Relaxed structures: In2STe2

One point defect at a time was put into In2STe2: In vacancy; Te vacancy; Ne interstitial. The perfect cell has 30 atoms. Its lattice was held, and the atoms relaxed.

In2STe2 (Fdd2), relaxed in HSE06 (our DFT code):
{"group": "Fdd2", "cell": {"a": 11.156, "b": 11.156, "c": 13.261}, "sites": [["In", "16b", 0.1224, 0.1217, 0.2501], ["S", "8a", 0, 0, 0.8996], ["Te", "16b", 0.1201, 0.1196, 0.4618]]}

In2STe2 (Fdd2), relaxed in r2SCAN (our DFT code):
{"group": "Fdd2", "cell": {"a": 11.171, "b": 11.171, "c": 13.188}, "sites": [["In", "16b", 0.1216, 0.1224, 0.9997], ["S", "8a", 0, 0, 0.648], ["Te", "16b", 0.119, 0.1196, 0.213]]}

A neutral In vacancy in In2STe2 (Fdd2), 30-atom cell, spin-polarized, relaxed in HSE06 (our DFT code):
29
Lattice="-3.9443 3.9443 6.6307 3.9443 -3.9443 6.6307 7.8886 15.7772 0" pbc="T T T"
S 4.09 11.776 2.181
Te 8.182 13.694 2.851
Te 0.723 1.926 2.973
In 1.993 4.489 3.022
In 6.105 11.843 3.524
S 1.66 0.878 4.922
S 3.678 15.509 5.396
S 4.922 8.016 5.451
Te 1.648 5.032 5.792
Te 5.606 3.586 5.939
Te -2.025 3.763 6.096
In 2.935 2.53 6.217
Te 10.286 11.873 6.156
Te 2.033 11.476 6.288
Te 6.242 12.018 6.334
In 4.212 6.015 6.571
In 3.989 17.501 6.704
In 4.39 9.927 6.831
In 3.899 13.595 6.841
S 0.146 8.49 8.445
S 7.972 14.886 8.688
Te 3.447 1.803 8.916
Te 3.955 5.815 9.359
Te 3.88 13.575 9.649
Te 4.207 9.88 9.65
In 2.089 7.99 9.829
In 2.079 -0.508 10.007
In 6.008 7.716 10.119
In 6.035 15.415 10.058

A neutral In vacancy in In2STe2 (Fdd2), 30-atom cell, spin-polarized, relaxed in PBEsol (our DFT code):
29
Lattice="-3.9052 3.9052 6.5474 3.9052 -3.9052 6.5474 7.8105 15.6209 0" pbc="T T T"
S 4.058 11.755 2.13
Te 0.705 1.851 2.847
In 1.955 4.427 2.938
Te 8.149 13.597 2.851
In 6.043 11.781 3.517
S 1.658 0.805 4.798
S 3.581 15.354 5.319
S 4.999 7.943 5.375
Te 1.587 4.987 5.7
Te 5.565 3.52 5.858
Te -1.989 3.76 6.02
In 2.89 2.491 6.099
Te 10.142 11.783 6.146
Te 2.006 11.308 6.24
Te 6.242 11.962 6.32
In 4.175 5.955 6.45
In 3.95 17.338 6.63
In 4.413 9.837 6.763
In 3.835 13.459 6.792
S 0.145 8.452 8.272
S 7.856 14.61 8.581
Te 3.376 1.812 8.804
Te 3.912 5.739 9.231
Te 4.178 9.831 9.577
Te 3.779 13.414 9.599
In 2.07 7.928 9.677
In 2.058 -0.544 9.854
In 5.953 7.646 9.998
In 5.959 15.229 9.974

A neutral In vacancy in In2STe2 (Fdd2), 30-atom cell, spin-polarized, relaxed in r2SCAN (our DFT code):
29
Lattice="-3.9494 3.9494 6.5938 3.9494 -3.9494 6.5938 7.8988 15.7977 0" pbc="T T T"
S 4.093 11.82 2.159
Te 0.738 1.907 2.901
Te 8.187 13.731 2.853
In 1.986 4.494 2.978
In 6.104 11.877 3.521
S 1.676 0.878 4.874
S 4.977 8.041 5.416
S 3.617 15.522 5.364
Te 1.657 5.072 5.751
Te 5.631 3.583 5.911
Te -1.978 3.703 6.055
In 2.939 2.555 6.165
Te 10.306 11.916 6.155
Te 2.027 11.468 6.28
Te 6.257 12.063 6.336
In 4.243 6.03 6.518
In 3.98 17.522 6.663
In 4.415 9.947 6.806
In 3.881 13.612 6.824
S 0.149 8.5 8.37
S 7.951 14.883 8.625
Te 3.421 1.793 8.856
Te 3.971 5.809 9.308
Te 4.215 9.903 9.631
Te 3.865 13.593 9.64
In 2.099 7.997 9.76
In 2.081 -0.555 9.916
In 6.029 15.443 10.019
In 6.016 7.727 10.07

A neutral Te vacancy in In2STe2 (Fdd2), 30-atom cell, relaxed in HSE06 (our DFT code):
29
Lattice="-3.9443 3.9443 6.6307 3.9443 -3.9443 6.6307 7.8886 15.7772 0" pbc="T T T"
In 0.512 1.849 0.711
In 1.79 3.375 2.812
Te 7.648 14.129 2.916
In 5.914 11.88 3.347
S 3.777 7.764 5.197
S 4.517 -0.484 5.37
S 3.765 15.805 5.447
Te 1.954 3.436 5.67
Te 6.012 3.872 5.922
Te -1.744 3.765 6.138
Te 1.903 11.782 6.094
Te 5.969 11.778 6.148
In 4.145 1.772 6.343
In 3.81 5.647 6.402
In 3.912 9.788 6.539
Te 9.921 12.151 6.472
In 3.942 13.75 6.735
In 3.881 17.868 6.715
S -0.006 7.876 8.354
S 7.871 7.72 8.615
S -0.15 0.793 8.925
Te 4.109 1.855 9.211
Te 3.853 5.724 9.243
Te 3.926 9.869 9.344
Te 4.09 13.935 9.562
In 1.962 7.818 9.728
In 5.81 7.781 9.891
In 5.753 16.221 10.274
In 1.591 1.34 10.482

A neutral Te vacancy in In2STe2 (Fdd2), 30-atom cell, relaxed in PBEsol (our DFT code):
29
Lattice="-3.9052 3.9052 6.5474 3.9052 -3.9052 6.5474 7.8105 15.6209 0" pbc="T T T"
In 0.47 1.796 0.745
In 1.745 3.351 2.803
Te 7.566 14.019 2.875
In 5.869 11.748 3.275
S 3.688 7.666 5.081
S 4.377 -0.499 5.297
S 3.723 15.63 5.315
Te 1.898 3.366 5.653
Te 5.997 3.869 5.865
Te 1.856 11.658 6.035
Te -1.68 3.725 6.097
Te 5.955 11.629 6.068
In 4.148 1.766 6.294
In 3.741 5.573 6.325
In 3.874 9.674 6.434
Te 9.785 12.006 6.4
In 3.922 13.596 6.63
In 3.862 17.677 6.605
S -0.037 7.81 8.212
S 7.791 7.612 8.454
S -0.102 0.838 8.787
Te 4.136 1.915 9.153
Te 3.786 5.635 9.159
Te 3.891 9.806 9.23
Te 4.092 13.77 9.445
In 1.926 7.758 9.596
In 5.746 7.693 9.757
In 5.722 16.082 10.125
In 1.6 1.402 10.396

A neutral Te vacancy in In2STe2 (Fdd2), 30-atom cell, relaxed in r2SCAN (our DFT code):
29
Lattice="-3.9494 3.9494 6.5938 3.9494 -3.9494 6.5938 7.8988 15.7977 0" pbc="T T T"
In 0.508 1.837 0.712
In 1.79 3.363 2.802
Te 7.654 14.166 2.916
In 5.929 11.892 3.315
S 3.756 7.766 5.147
S 4.528 -0.484 5.326
S 3.744 15.823 5.402
Te 1.95 3.406 5.665
Te 6.032 3.905 5.91
Te -1.741 3.754 6.102
Te 1.896 11.795 6.073
Te 5.988 11.781 6.12
In 4.184 1.78 6.319
In 3.791 5.647 6.366
Te 9.92 12.177 6.443
In 3.914 9.796 6.491
In 3.951 13.761 6.687
In 3.88 17.894 6.671
S -0.014 7.896 8.294
S 7.882 7.718 8.545
S -0.139 0.81 8.85
Te 4.146 1.861 9.19
Te 3.839 5.722 9.214
Te 3.935 9.894 9.301
Te 4.114 13.948 9.516
In 1.961 7.84 9.673
In 5.814 7.784 9.827
In 5.769 16.256 10.203
In 1.599 1.371 10.424

A neutral Te vacancy in In2STe2 (Fdd2), 30-atom cell, relaxed in LDA (CP2K):
29
Lattice="-3.8736 3.8736 6.4426 3.8736 -3.8736 6.4426 7.7472 15.4944 0" pbc="T T T"
In 0.486 1.794 0.75
In 1.75 3.299 2.811
Te 7.45 13.882 2.795
In 5.842 11.561 3.164
S 3.41 7.575 4.99
S 4.394 -0.453 5.229
S 3.633 15.493 5.155
Te 1.88 3.23 5.643
Te 5.942 3.978 5.84
Te 5.902 11.471 5.939
Te -1.669 3.689 5.991
Te 1.826 11.566 5.961
In 4.221 1.788 6.262
In 3.592 5.521 6.263
In 3.798 9.563 6.311
Te 9.712 11.955 6.263
In 3.804 17.534 6.438
In 3.914 13.475 6.465
S -0.05 7.832 8.101
S 7.729 7.313 8.287
S -0.058 0.998 8.585
Te 4.217 1.931 9.104
Te 3.664 5.577 9.083
Te 3.932 9.714 9.084
Te 4.169 13.654 9.258
In 1.901 7.763 9.485
In 5.707 7.548 9.594
In 5.718 16.015 9.898
In 1.644 1.458 10.22

A neutral Ne interstitial in In2STe2 (Fdd2), 30-atom cell, relaxed in HSE06 (our DFT code):
31
Lattice="-3.9443 3.9443 6.6307 3.9443 -3.9443 6.6307 7.8886 15.7772 0" pbc="T T T"
Te 0.019 1.906 2.765
Te 7.809 13.881 2.779
In 1.938 3.955 3.323
In 5.95 11.762 3.282
S 4.087 0.043 5.278
S 3.895 7.884 5.317
S 3.8 15.786 5.326
Te -1.894 3.906 6.091
Te 1.891 3.904 6.128
Te 5.976 11.847 6.083
Te 9.789 11.937 6.052
Te 6.003 4.025 6.16
Te 1.877 11.796 6.153
In 4.005 -1.987 6.588
In 4.004 2.043 6.639
In 3.957 9.901 6.647
In 3.906 13.751 6.629
In 3.877 17.831 6.609
In 3.889 5.878 6.667
S 0.014 0.079 8.565
S 7.86 7.602 8.622
S 0.015 7.979 8.63
Ne 7.992 11.063 8.893
Te 3.961 2.063 9.449
Te 4 13.716 9.435
Te 3.85 5.824 9.476
Te 4.025 9.928 9.453
In 2.027 0.012 9.911
In 5.871 15.83 9.881
In 5.86 7.791 9.971
In 2.021 7.956 9.981

A neutral Ne interstitial in In2STe2 (Fdd2), 30-atom cell, relaxed in PBEsol (our DFT code):
31
Lattice="-3.9052 3.9052 6.5474 3.9052 -3.9052 6.5474 7.8105 15.6209 0" pbc="T T T"
Te 0.05 1.853 2.723
Te 7.703 13.774 2.751
In 5.881 11.624 3.237
In 1.926 3.937 3.273
S 4.159 0.065 5.161
S 3.86 7.815 5.226
S 3.648 15.626 5.214
Te -1.839 3.827 6.011
Te 5.948 11.766 6.027
Te 9.66 11.868 5.978
Te 1.845 3.85 6.069
Te 5.99 4.034 6.136
Te 1.815 11.641 6.129
In 4.007 -1.96 6.472
In 3.829 13.614 6.544
In 3.805 17.662 6.505
In 3.999 2.039 6.552
In 3.833 5.831 6.603
In 3.944 9.809 6.589
S 0.008 0.036 8.39
S 7.767 7.423 8.488
S 0.031 7.989 8.49
Ne 7.904 10.931 8.766
Te 3.965 13.536 9.344
Te 3.906 2.079 9.355
Te 3.755 5.728 9.403
Te 4.046 9.866 9.386
In 5.804 15.677 9.731
In 2.008 -0.01 9.755
In 5.796 7.662 9.871
In 2.009 7.925 9.88

A neutral Ne interstitial in In2STe2 (Fdd2), 30-atom cell, relaxed in r2SCAN (our DFT code):
31
Lattice="-3.9494 3.9494 6.5938 3.9494 -3.9494 6.5938 7.8988 15.7977 0" pbc="T T T"
Te 0.054 1.906 2.745
Te 7.797 13.908 2.763
In 1.946 3.993 3.291
In 5.949 11.77 3.264
S 4.136 0.055 5.22
S 3.924 7.905 5.282
S 3.741 15.802 5.268
Te 9.79 11.983 6.025
Te -1.891 3.882 6.053
Te 1.889 3.917 6.1
Te 5.993 11.89 6.069
Te 6.024 4.053 6.159
Te 1.869 11.785 6.156
In 4.034 -1.987 6.527
In 4.018 2.057 6.589
In 3.891 5.896 6.639
In 3.986 9.921 6.627
In 3.886 13.77 6.59
In 3.855 17.855 6.551
S 0.006 0.033 8.486
S 7.862 7.541 8.57
S 0.029 8.077 8.569
Ne 8.011 10.976 8.828
Te 3.941 2.079 9.405
Te 4.078 9.957 9.438
Te 4.001 13.726 9.402
Te 3.818 5.829 9.452
In 2.03 -0.01 9.831
In 5.868 15.855 9.811
In 5.866 7.77 9.932
In 2.032 8.009 9.938
